Relaxed structures: MgSO4

In MgSO4, every Mg atom was replaced by Ca or Cd. Each began in the structure of MgSO4, and the atoms and the lattice relaxed within its symmetry.

CaSO4 (Cmcm), relaxed in r2SCAN (VASP):
{"group": "Cmcm", "cell": {"a": 5.346, "b": 8.185, "c": 7.566}, "sites": [["Ca", "4a", 0, 0, 0], ["O", "8f", 0, 0.2722, 0.5881], ["O", "8g", 0.2271, 0.475, 0.75], ["S", "4c", 0, 0.3696, 0.75]]}

CaSO4 (Cmcm), relaxed in LDA (Quantum ESPRESSO):
{"group": "Cmcm", "cell": {"a": 5.275, "b": 8.004, "c": 7.41}, "sites": [["Ca", "4a", 0, 0, 0], ["O", "8f", 0, 0.2735, 0.5838], ["O", "8g", 0.2308, 0.4808, 0.75], ["S", "4c", 0, 0.3728, 0.75]]}

CdSO4 (Cmcm), relaxed in LDA (Quantum ESPRESSO):
{"group": "Cmcm", "cell": {"a": 5.297, "b": 8.106, "c": 7.036}, "sites": [["Cd", "4a", 0, 0, 0], ["O", "8f", 0, 0.265, 0.5743], ["O", "8g", 0.2294, 0.4704, 0.75], ["S", "4c", 0, 0.3613, 0.75]]}

CdSO4 (Cmcm), held on the lattice of MgSO4, relaxed in r2SCAN (VASP):
{"group": "Cmcm", "cell": {"a": 5.171, "b": 7.875, "c": 6.426}, "sites": [["Cd", "4a", 0, 0, 0], ["O", "8f", 0, 0.2807, 0.5594], ["O", "8g", 0.2236, 0.4938, 0.75], ["S", "4c", 0, 0.3773, 0.75]]}

CdSO4 (Cmcm), held on the lattice of MgSO4, relaxed in LDA (Quantum ESPRESSO):
{"group": "Cmcm", "cell": {"a": 5.132, "b": 7.809, "c": 6.345}, "sites": [["Cd", "4a", 0, 0, 0], ["O", "8f", 0, 0.2804, 0.5556], ["O", "8g", 0.2254, 0.4967, 0.75], ["S", "4c", 0, 0.3776, 0.75]]}
